Relaxed structures: BN

Shear strain was applied to BN between [1-100] and [0001]. The strain is the decrease of the right angle between them, in hundredths of a radian. Only the atoms relaxed in the strained cells.

BN (P63/mmc), relaxed in vdW-DF3-opt2 (Quantum ESPRESSO):
{"group": "P6_3/mmc", "cell": {"a": 2.512, "c": 6.489}, "sites": [["B", "2c", "1/3", "2/3", 0.25], ["N", "2d", "1/3", "2/3", 0.75]]}

BN (P63/mmc), +1.5% shear strain between [1-100] and [0001], relaxed in r2SCAN+rVV10 (our DFT code) (doubtful):
{"group": "C2/m", "cell": {"a": 4.331, "b": 2.501, "c": 6.525, "beta": 90.86}, "sites": [["B", "4i", 0.1665, 0.5, 0.25], ["N", "4i", 0.1668, 0.5, 0.75]]}

BN (P63/mmc), +1.5% shear strain between [1-100] and [0001], relaxed in rVV10 (our DFT code):
{"group": "C2/m", "cell": {"a": 4.359, "b": 2.517, "c": 6.641, "beta": 90.86}, "sites": [["B", "4i", 0.1666, 0.5, 0.25], ["N", "4i", 0.1667, 0.5, 0.75]]}

BN (P63/mmc), +1.5% shear strain between [1-100] and [0001], relaxed in vdW-DF3-opt2 (Quantum ESPRESSO):
{"group": "C2/m", "cell": {"a": 4.351, "b": 2.512, "c": 6.49, "beta": 90.86}, "sites": [["B", "4i", 0.1665, 0.5, 0.25], ["N", "4i", 0.1668, 0.5, 0.75]]}

BN (P63/mmc), +3% shear strain between [1-100] and [0001], relaxed in r2SCAN+rVV10 (our DFT code) (doubtful):
{"group": "C2/m", "cell": {"a": 4.332, "b": 2.501, "c": 6.525, "beta": 91.72}, "sites": [["B", "4i", 0.1661, 0.5, 0.25], ["N", "4i", 0.1672, 0.5, 0.75]]}

BN (P63/mmc), +3% shear strain between [1-100] and [0001], relaxed in rVV10 (our DFT code):
{"group": "C2/m", "cell": {"a": 4.359, "b": 2.517, "c": 6.641, "beta": 91.72}, "sites": [["B", "4i", 0.1664, 0.5, 0.25], ["N", "4i", 0.1669, 0.5, 0.75]]}

BN (P63/mmc), +3% shear strain between [1-100] and [0001], relaxed in vdW-DF3-opt2 (Quantum ESPRESSO):
{"group": "C2/m", "cell": {"a": 4.351, "b": 2.512, "c": 6.49, "beta": 91.72}, "sites": [["B", "4i", 0.166, 0.5, 0.25], ["N", "4i", 0.1673, 0.5, 0.75]]}

BN (P63/mmc), +3% shear strain between [1-100] and [0001], relaxed in rev-vdW-DF2 (CP2K):
{"group": "C2/m", "cell": {"a": 4.355, "b": 2.514, "c": 6.525, "beta": 91.72}, "sites": [["B", "4i", 0.1668, 0.5, 0.25], ["N", "4i", 0.1666, 0.5, 0.75]]}

BN (P63/mmc), +4.5% shear strain between [1-100] and [0001], relaxed in r2SCAN+rVV10 (our DFT code) (doubtful):
{"group": "C2/m", "cell": {"a": 4.332, "b": 2.501, "c": 6.526, "beta": 92.58}, "sites": [["B", "4i", 0.1655, 0.5, 0.25], ["N", "4i", 0.1678, 0.5, 0.75]]}

BN (P63/mmc), +4.5% shear strain between [1-100] and [0001], relaxed in rVV10 (our DFT code):
{"group": "C2/m", "cell": {"a": 4.36, "b": 2.517, "c": 6.642, "beta": 92.58}, "sites": [["B", "4i", 0.1661, 0.5, 0.25], ["N", "4i", 0.1672, 0.5, 0.75]]}

BN (P63/mmc), +4.5% shear strain between [1-100] and [0001], relaxed in LDA (GPAW):
{"group": "C2/m", "cell": {"a": 4.312, "b": 2.489, "c": 6.424, "beta": 92.58}, "sites": [["B", "4i", 0.1651, 0.5, 0.25], ["N", "4i", 0.1682, 0.5, 0.75]]}

BN (P63/mmc), +4.5% shear strain between [1-100] and [0001], relaxed in vdW-DF3-opt2 (Quantum ESPRESSO):
{"group": "C2/m", "cell": {"a": 4.352, "b": 2.512, "c": 6.491, "beta": 92.58}, "sites": [["B", "4i", 0.1651, 0.5, 0.25], ["N", "4i", 0.1682, 0.5, 0.75]]}

BN (P63/mmc), +4.5% shear strain between [1-100] and [0001], relaxed in rev-vdW-DF2 (CP2K):
{"group": "C2/m", "cell": {"a": 4.356, "b": 2.514, "c": 6.526, "beta": 92.58}, "sites": [["B", "4i", 0.1667, 0.5, 0.25], ["N", "4i", 0.1666, 0.5, 0.75]]}
